Relaxed structures: AgO4I

Biaxial strain was applied to AgO4I in the (001) plane. Positive strain is tensile. Indices refer to the conventional cell of the ordered crystal (I-42m). The atoms and the rest of the lattice relaxed, so that the only stress is the imposed one.

AgO4I (I-42m), relaxed in PBE+D3(BJ) (Quantum ESPRESSO):
{"group": "I-42m", "cell": {"a": 5.22, "c": 7.124}, "sites": [["Ag", "2b", 0, 0, 0.5], ["I", "2a", 0, 0, 0], ["O", "8i", 0.2011, 0.2011, 0.8545]]}

AgO4I (I-42m), -0.5% biaxial strain in the (001) plane, relaxed in PBE+D3(BJ) (Quantum ESPRESSO):
{"group": "I-42m", "cell": {"a": 5.194, "c": 7.169}, "sites": [["Ag", "2b", 0, 0, 0.5], ["I", "2a", 0, 0, 0], ["O", "8i", 0.2019, 0.2019, 0.8551]]}

AgO4I (I-42m), +0.5% biaxial strain in the (001) plane, relaxed in PBE+D3(BJ) (Quantum ESPRESSO):
{"group": "I-42m", "cell": {"a": 5.246, "c": 7.079}, "sites": [["Ag", "2b", 0, 0, 0.5], ["I", "2a", 0, 0, 0], ["O", "8i", 0.2002, 0.2002, 0.8537]]}

AgO4I (I-42m), +1% biaxial strain in the (001) plane, relaxed in PBE+D3(BJ) (Quantum ESPRESSO):
{"group": "I-42m", "cell": {"a": 5.272, "c": 7.04}, "sites": [["Ag", "2b", 0, 0, 0.5], ["I", "2a", 0, 0, 0], ["O", "8i", 0.1994, 0.1994, 0.853]]}

AgO4I (I-42m), +1% biaxial strain in the (001) plane, other dimensions held, relaxed in PBE+D3(BJ) (Quantum ESPRESSO):
{"group": "I-42m", "cell": {"a": 5.272, "c": 7.124}, "sites": [["Ag", "2b", 0, 0, 0.5], ["I", "2a", 0, 0, 0], ["O", "8i", 0.1994, 0.1994, 0.8547]]}
